Relaxed structures: C10H10Br2N2Pd

Biaxial strain was applied to C10H10Br2N2Pd in the (100) plane. Positive strain is tensile. The atoms and the rest of the lattice relaxed, so that the only stress is the imposed one.

C10H10Br2N2Pd (C2/m), -1% biaxial strain in the (100) plane, relaxed in r2SCAN+rVV10:
{"group": "C2/m", "cell": {"a": 7.472, "b": 14.466, "c": 5.393, "beta": 94.26}, "sites": [["Br", "4i", 0.2333, 0, 0.8488], ["C", "4h", 0, 0.3299, 0.5], ["C", "8j", 0.0654, 0.1853, 0.3116], ["C", "8j", 0.0683, 0.2809, 0.3067], ["H", "4h", 0, 0.4048, 0.5], ["H", "8j", 0.117, 0.1432, 0.1663], ["H", "8j", 0.1257, 0.317, 0.1557], ["N", "4h", 0, 0.1388, 0.5], ["Pd", "2c", 0, 0, 0.5]]}

C10H10Br2N2Pd (C2/m), -1% biaxial strain in the (100) plane, relaxed in rVV10:
{"group": "C2/m", "cell": {"a": 7.519, "b": 14.555, "c": 5.381, "beta": 94.22}, "sites": [["Br", "4i", 0.2374, 0, 0.8556], ["C", "4h", 0, 0.3313, 0.5], ["C", "8j", 0.0661, 0.1868, 0.3101], ["C", "8j", 0.0684, 0.2824, 0.3053], ["H", "4h", 0, 0.4062, 0.5], ["H", "8j", 0.1181, 0.1449, 0.1638], ["H", "8j", 0.1254, 0.3187, 0.1531], ["N", "4h", 0, 0.1401, 0.5], ["Pd", "2c", 0, 0, 0.5]]}

C10H10Br2N2Pd (C2/m), -2% biaxial strain in the (100) plane, relaxed in r2SCAN+rVV10:
{"group": "C2/m", "cell": {"a": 7.604, "b": 14.32, "c": 5.34, "beta": 95.57}, "sites": [["Br", "4i", 0.2312, 0, 0.8578], ["C", "4h", 0, 0.3331, 0.5], ["C", "8j", 0.0654, 0.1871, 0.3126], ["C", "8j", 0.0683, 0.2837, 0.3078], ["H", "4h", 0, 0.4088, 0.5], ["H", "8j", 0.117, 0.1446, 0.1682], ["H", "8j", 0.1256, 0.3201, 0.1578], ["N", "4h", 0, 0.1401, 0.5], ["Pd", "2c", 0, 0, 0.5]]}

C10H10Br2N2Pd (C2/m), -2% biaxial strain in the (100) plane, relaxed in rVV10:
{"group": "C2/m", "cell": {"a": 7.654, "b": 14.408, "c": 5.328, "beta": 95.5}, "sites": [["Br", "4i", 0.2345, 0, 0.8649], ["C", "4h", 0, 0.3345, 0.5], ["C", "8j", 0.0663, 0.1885, 0.3113], ["C", "8j", 0.0687, 0.2851, 0.3066], ["H", "4h", 0, 0.4102, 0.5], ["H", "8j", 0.1184, 0.1463, 0.1659], ["H", "8j", 0.1257, 0.3217, 0.1554], ["N", "4h", 0, 0.1414, 0.5], ["Pd", "2c", 0, 0, 0.5]]}

C10H10Br2N2Pd (C2/m), -3% biaxial strain in the (100) plane, relaxed in r2SCAN+rVV10:
{"group": "C2/m", "cell": {"a": 7.8, "b": 14.174, "c": 5.288, "beta": 97.43}, "sites": [["Br", "4i", 0.2284, 0, 0.8695], ["C", "4h", 0, 0.3364, 0.5], ["C", "8j", 0.0658, 0.189, 0.3154], ["C", "8j", 0.0685, 0.2866, 0.3107], ["H", "4h", 0, 0.4129, 0.5], ["H", "8j", 0.1178, 0.1461, 0.1734], ["H", "8j", 0.1261, 0.3233, 0.1632], ["N", "4h", 0, 0.1416, 0.5], ["Pd", "2c", 0, 0, 0.5]]}

C10H10Br2N2Pd (C2/m), -3% biaxial strain in the (100) plane, relaxed in rVV10:
{"group": "C2/m", "cell": {"a": 7.902, "b": 14.261, "c": 5.278, "beta": 97.68}, "sites": [["Br", "4i", 0.231, 0, 0.8783], ["C", "4h", 0, 0.338, 0.5], ["C", "8j", 0.0667, 0.1905, 0.3153], ["C", "8j", 0.069, 0.2881, 0.3106], ["H", "4h", 0, 0.4144, 0.5], ["H", "8j", 0.1195, 0.1478, 0.1733], ["H", "8j", 0.1266, 0.325, 0.1632], ["N", "4h", 0, 0.1428, 0.5], ["Pd", "2c", 0, 0, 0.5]]}

C10H10Br2N2Pd (C2/m), -3% biaxial strain in the (100) plane, other dimensions held, relaxed in r2SCAN+rVV10:
{"group": "C2/m", "cell": {"a": 7.362, "b": 14.174, "c": 5.283, "beta": 93.02}, "sites": [["Br", "4i", 0.2315, 0, 0.8553], ["C", "4h", 0, 0.3357, 0.5], ["C", "8j", 0.0681, 0.1883, 0.307], ["C", "8j", 0.0708, 0.2858, 0.3019], ["H", "4h", 0, 0.4121, 0.5], ["H", "8j", 0.1215, 0.1453, 0.1583], ["H", "8j", 0.1299, 0.3226, 0.1469], ["N", "4h", 0, 0.1411, 0.5], ["Pd", "2c", 0, 0, 0.5]]}

C10H10Br2N2Pd (C2/m), -3% biaxial strain in the (100) plane, other dimensions held, relaxed in rVV10:
{"group": "C2/m", "cell": {"a": 7.401, "b": 14.261, "c": 5.272, "beta": 92.94}, "sites": [["Br", "4i", 0.2355, 0, 0.8622], ["C", "4h", 0, 0.337, 0.5], ["C", "8j", 0.0692, 0.1897, 0.3057], ["C", "8j", 0.0713, 0.2871, 0.3007], ["H", "4h", 0, 0.4133, 0.5], ["H", "8j", 0.1235, 0.1468, 0.1563], ["H", "8j", 0.1305, 0.324, 0.1448], ["N", "4h", 0, 0.1422, 0.5], ["Pd", "2c", 0, 0, 0.5]]}
